Relaxed structures: InScAl2O6

Films of InScAl2O6 with (010) faces were cut to different thicknesses. Each has the bulk's composition, and bare surfaces. Indices refer to the conventional cell of the ordered crystal (P21/c). The in-plane lattice was held at the bulk's, and all atoms relaxed.

The (010) surface of InScAl2O6 (P21/c), 5.1 Å film, relaxed in PBEsol:
20
Lattice="5.1276 0 0 -0.0665 8.2273 0 0 0 17.2621" pbc="T T F"
O 3.375 4.689 6.228
O 3.407 7.542 6.295
Al 2.584 6.118 6.74
Sc 4.941 0.104 7.233
O 4.23 2.014 7.217
In 4.953 4.014 7.299
O 0.894 6.212 7.378
O 1.654 0.719 8.134
Al 2.732 2.088 8.139
O 1.696 3.523 8.22
O 4.227 7.637 9.042
O 4.185 4.833 9.128
Al 0.135 6.202 9.123
O 3.491 2.098 9.884
Sc 2.343 4.217 10.029
O 1.633 6.128 10.045
In 2.356 8.128 9.963
Al 0.054 2.004 10.522
O 0.845 0.575 11.035
O 0.876 3.428 10.967

The (010) surface of InScAl2O6 (P21/c), 7.7 Å film, relaxed in PBEsol:
30
Lattice="5.1276 0 0 -0.0665 8.2273 0 0 0 19.8213" pbc="T T F"
O 3.699 4.634 6.133
O 3.83 7.571 6.187
Al 2.923 6.146 6.417
O 1.246 6.219 6.894
In 0.197 4.371 7.281
Sc 0.126 7.967 7.395
O 4.727 1.987 7.837
O 1.993 0.623 7.979
Al 2.95 2.071 8.004
O 1.905 3.475 8.04
O 4.325 4.788 9.134
O 4.389 7.42 9.129
Al -0.001 2.141 9.704
In 2.564 0 9.911
O 3.313 2.128 9.877
Sc 2.531 4.114 9.911
O 1.748 6.1 9.944
Al 5.062 6.086 10.117
O 0.672 0.808 10.692
O 0.736 3.439 10.687
O 3.156 4.752 11.781
Al 2.111 6.157 11.818
O 3.068 7.605 11.843
O 0.334 6.24 11.984
Sc 4.935 0.26 12.427
In 4.865 3.857 12.54
O 3.815 2.008 12.927
Al 2.138 2.081 13.405
O 1.231 0.656 13.634
O 1.362 3.593 13.688
